Relaxed structures: HfIrSb

In HfIrSb, a fraction x of the Sb atoms was replaced by Bi. Every composition used one cell of 12 atoms with 4 of these sites, and the atoms and the lattice relaxed.

HfIrSb (F-43m), relaxed in r2SCAN+rVV10 (VASP):
{"group": "F-43m", "cell": {"a": 6.282}, "sites": [["Hf", "4a", 0, 0, 0], ["Ir", "4d", 0.25, 0.25, 0.75], ["Sb", "4b", 0, 0, 0.5]]}

HfIrSb (F-43m), relaxed in r2SCAN-L (VASP):
{"group": "F-43m", "cell": {"a": 6.313}, "sites": [["Hf", "4a", 0, 0, 0], ["Ir", "4d", 0.25, 0.25, 0.75], ["Sb", "4b", 0, 0, 0.5]]}

HfIrSb (F-43m), relaxed in r2SCANh (VASP):
{"group": "F-43m", "cell": {"a": 6.274}, "sites": [["Hf", "4a", 0, 0, 0], ["Ir", "4d", 0.25, 0.25, 0.75], ["Sb", "4b", 0, 0, 0.5]]}

Hf4Ir4BiSb3 (P-43m), relaxed in PBEsol (our DFT code):
{"group": "P-43m", "cell": {"a": 6.297}, "sites": [["Bi", "1b", 0.5, 0.5, 0.5], ["Hf", "1a", 0, 0, 0], ["Hf", "3c", 0, 0.5, 0.5], ["Ir", "4e", 0.2467, 0.2467, 0.7533], ["Sb", "3d", 0, 0, 0.5]]}

Hf4Ir4BiSb3 (P-43m), relaxed in r2SCAN+rVV10 (VASP):
{"group": "P-43m", "cell": {"a": 6.31}, "sites": [["Bi", "1b", 0.5, 0.5, 0.5], ["Hf", "1a", 0, 0, 0], ["Hf", "3c", 0, 0.5, 0.5], ["Ir", "4e", 0.2468, 0.2468, 0.7532], ["Sb", "3d", 0, 0, 0.5]]}

Hf4Ir4BiSb3 (P-43m), relaxed in r2SCAN-L (VASP):
{"group": "P-43m", "cell": {"a": 6.344}, "sites": [["Bi", "1b", 0.5, 0.5, 0.5], ["Hf", "1a", 0, 0, 0], ["Hf", "3c", 0, 0.5, 0.5], ["Ir", "4e", 0.2467, 0.2467, 0.7533], ["Sb", "3d", 0, 0, 0.5]]}

Hf4Ir4BiSb3 (P-43m), relaxed in HSE06 (our DFT code):
{"group": "P-43m", "cell": {"a": 6.313}, "sites": [["Bi", "1b", 0.5, 0.5, 0.5], ["Hf", "1a", 0, 0, 0], ["Hf", "3c", 0, 0.5, 0.5], ["Ir", "4e", 0.2469, 0.2469, 0.7531], ["Sb", "3d", 0, 0, 0.5]]}

Hf4Ir4BiSb3 (P-43m), relaxed in r2SCANh (VASP):
{"group": "P-43m", "cell": {"a": 6.303}, "sites": [["Bi", "1b", 0.5, 0.5, 0.5], ["Hf", "1a", 0, 0, 0], ["Hf", "3c", 0, 0.5, 0.5], ["Ir", "4e", 0.2467, 0.2467, 0.7533], ["Sb", "3d", 0, 0, 0.5]]}

Hf2Ir2BiSb (P-4m2), relaxed in r2SCAN (our DFT code):
{"group": "P-4m2", "cell": {"a": 4.494, "c": 6.36}, "sites": [["Bi", "1d", 0, 0, 0.5], ["Hf", "1a", 0, 0, 0], ["Hf", "1c", 0.5, 0.5, 0.5], ["Ir", "2g", 0, 0.5, 0.2432], ["Sb", "1b", 0.5, 0.5, 0]]}

Hf2Ir2BiSb (P-4m2), relaxed in PBEsol (our DFT code):
{"group": "P-4m2", "cell": {"a": 4.472, "c": 6.327}, "sites": [["Bi", "1d", 0, 0, 0.5], ["Hf", "1a", 0, 0, 0], ["Hf", "1c", 0.5, 0.5, 0.5], ["Ir", "2g", 0, 0.5, 0.2431], ["Sb", "1b", 0.5, 0.5, 0]]}

Hf2Ir2BiSb (P-4m2), relaxed in LDA (GPAW):
{"group": "P-4m2", "cell": {"a": 4.433, "c": 6.273}, "sites": [["Bi", "1d", 0, 0, 0.5], ["Hf", "1a", 0, 0, 0], ["Hf", "1c", 0.5, 0.5, 0.5], ["Ir", "2g", 0, 0.5, 0.2432], ["Sb", "1b", 0.5, 0.5, 0]]}

Hf2Ir2BiSb (P-4m2), relaxed in r2SCAN+rVV10 (VASP):
{"group": "P-4m2", "cell": {"a": 4.481, "c": 6.341}, "sites": [["Bi", "1d", 0, 0, 0.5], ["Hf", "1a", 0, 0, 0], ["Hf", "1c", 0.5, 0.5, 0.5], ["Ir", "2g", 0, 0.5, 0.2432], ["Sb", "1b", 0.5, 0.5, 0]]}

Hf2Ir2BiSb (P-4m2), relaxed in r2SCAN-L (VASP):
{"group": "P-4m2", "cell": {"a": 4.507, "c": 6.378}, "sites": [["Bi", "1d", 0, 0, 0.5], ["Hf", "1a", 0, 0, 0], ["Hf", "1c", 0.5, 0.5, 0.5], ["Ir", "2g", 0, 0.5, 0.2429], ["Sb", "1b", 0.5, 0.5, 0]]}

Hf2Ir2BiSb (P-4m2), relaxed in r2SCANh (VASP):
{"group": "P-4m2", "cell": {"a": 4.476, "c": 6.335}, "sites": [["Bi", "1d", 0, 0, 0.5], ["Hf", "1a", 0, 0, 0], ["Hf", "1c", 0.5, 0.5, 0.5], ["Ir", "2g", 0, 0.5, 0.243], ["Sb", "1b", 0.5, 0.5, 0]]}

Hf4Ir4Bi3Sb (P-43m), relaxed in PBEsol (our DFT code):
{"group": "P-43m", "cell": {"a": 6.357}, "sites": [["Bi", "3c", 0, 0.5, 0.5], ["Hf", "1b", 0.5, 0.5, 0.5], ["Hf", "3d", 0, 0, 0.5], ["Ir", "4e", 0.2463, 0.2463, 0.2463], ["Sb", "1a", 0, 0, 0]]}

Hf4Ir4Bi3Sb (P-43m), relaxed in r2SCAN+rVV10 (VASP):
{"group": "P-43m", "cell": {"a": 6.368}, "sites": [["Bi", "3c", 0, 0.5, 0.5], ["Hf", "1b", 0.5, 0.5, 0.5], ["Hf", "3d", 0, 0, 0.5], ["Ir", "4e", 0.2464, 0.2464, 0.2464], ["Sb", "1a", 0, 0, 0]]}

Hf4Ir4Bi3Sb (P-43m), relaxed in r2SCAN-L (VASP):
{"group": "P-43m", "cell": {"a": 6.409}, "sites": [["Bi", "3c", 0, 0.5, 0.5], ["Hf", "1b", 0.5, 0.5, 0.5], ["Hf", "3d", 0, 0, 0.5], ["Ir", "4e", 0.2462, 0.2462, 0.2462], ["Sb", "1a", 0, 0, 0]]}

Hf4Ir4Bi3Sb (P-43m), relaxed in HSE06 (our DFT code):
{"group": "P-43m", "cell": {"a": 6.369}, "sites": [["Bi", "3c", 0, 0.5, 0.5], ["Hf", "1b", 0.5, 0.5, 0.5], ["Hf", "3d", 0, 0, 0.5], ["Ir", "4e", 0.2466, 0.2466, 0.2466], ["Sb", "1a", 0, 0, 0]]}

Hf4Ir4Bi3Sb (P-43m), relaxed in r2SCANh (VASP):
{"group": "P-43m", "cell": {"a": 6.362}, "sites": [["Bi", "3c", 0, 0.5, 0.5], ["Hf", "1b", 0.5, 0.5, 0.5], ["Hf", "3d", 0, 0, 0.5], ["Ir", "4e", 0.2463, 0.2463, 0.2463], ["Sb", "1a", 0, 0, 0]]}

HfIrBi (F-43m), relaxed in r2SCAN-L (VASP):
{"group": "F-43m", "cell": {"a": 6.44}, "sites": [["Bi", "4b", 0, 0, 0.5], ["Hf", "4a", 0, 0, 0], ["Ir", "4d", 0.25, 0.25, 0.75]]}

HfIrBi (F-43m), relaxed in HSE06 (our DFT code):
{"group": "F-43m", "cell": {"a": 6.394}, "sites": [["Bi", "4b", 0, 0, 0.5], ["Hf", "4a", 0, 0, 0], ["Ir", "4d", 0.25, 0.25, 0.75]]}

HfIrBi (F-43m), relaxed in r2SCANh (VASP):
{"group": "F-43m", "cell": {"a": 6.386}, "sites": [["Bi", "4b", 0, 0, 0.5], ["Hf", "4a", 0, 0, 0], ["Ir", "4d", 0.25, 0.25, 0.75]]}
